Relaxed structures: MgTe

In MgTe, one Te atom in 18 was replaced by S, As or Sb. All runs used one cell of 36 atoms, in which the atoms and the lattice relaxed.

S substituting for Te in MgTe (P63mc), 1 in 18, relaxed in r2SCAN (VASP):
{"group": "R3m", "cell": {"a": 13.621, "c": 22.18}, "sites": [["Mg", "3a", 0, 0, 0.2228], ["Mg", "3a", 0, 0, 0.5437], ["Mg", "3a", 0, 0, 0.8905], ["Mg", "9b", 0.2026, 0.1013, 0.3947], ["Mg", "9b", 0.2211, 0.1106, 0.7216], ["Mg", "9b", 0.2217, 0.4435, 0.7236], ["Mg", "18c", 0.0014, 0.3343, 0.8904], ["S", "3a", 0, 0, 0.4306], ["Te", "3a", 0, 0, 0.0978], ["Te", "3a", 0, 0, 0.7647], ["Te", "9b", 0.2176, 0.1088, 0.5949], ["Te", "9b", 0.2198, 0.1099, 0.2679], ["Te", "9b", 0.222, 0.444, 0.5982], ["Te", "18c", 0.0001, 0.3297, 0.4309]]}

As substituting for Te in MgTe (P63mc), 1 in 18, spin-polarized, relaxed in r2SCAN (VASP):
{"group": "R3m", "cell": {"a": 13.628, "c": 22.405}, "sites": [["As", "3a", 0, 0, 0.1002], ["Mg", "3a", 0, 0, 0.2156], ["Mg", "3a", 0, 0, 0.557], ["Mg", "3a", 0, 0, 0.8892], ["Mg", "9b", 0.2076, 0.1038, 0.0571], ["Mg", "9b", 0.222, 0.444, 0.3897], ["Mg", "9b", 0.222, 0.111, 0.3896], ["Mg", "18c", 0.0012, 0.3338, 0.8898], ["Te", "3a", 0, 0, 0.4322], ["Te", "3a", 0, 0, 0.7645], ["Te", "9b", 0.22, 0.11, 0.2648], ["Te", "9b", 0.2219, 0.1109, 0.9318], ["Te", "9b", 0.222, 0.444, 0.265], ["Te", "18c", 0.003, 0.3358, 0.7647]]}

Sb substituting for Te in MgTe (P63mc), 1 in 18, spin-polarized, relaxed in r2SCAN (VASP):
{"group": "R3m", "cell": {"a": 13.685, "c": 22.516}, "sites": [["Mg", "3a", 0, 0, 0.2222], ["Mg", "3a", 0, 0, 0.5585], ["Mg", "3a", 0, 0, 0.8901], ["Mg", "9b", 0.2208, 0.1104, 0.3868], ["Mg", "9b", 0.222, 0.444, 0.3908], ["Mg", "9b", 0.2221, 0.4443, 0.7228], ["Mg", "18c", 0.0016, 0.3348, 0.2229], ["Sb", "3a", 0, 0, 0.4351], ["Te", "3a", 0, 0, 0.0975], ["Te", "3a", 0, 0, 0.7656], ["Te", "9b", 0.2217, 0.4435, 0.2668], ["Te", "9b", 0.2218, 0.4437, 0.9294], ["Te", "9b", 0.2221, 0.4441, 0.5982], ["Te", "18c", 0.0015, 0.334, 0.0982]]}
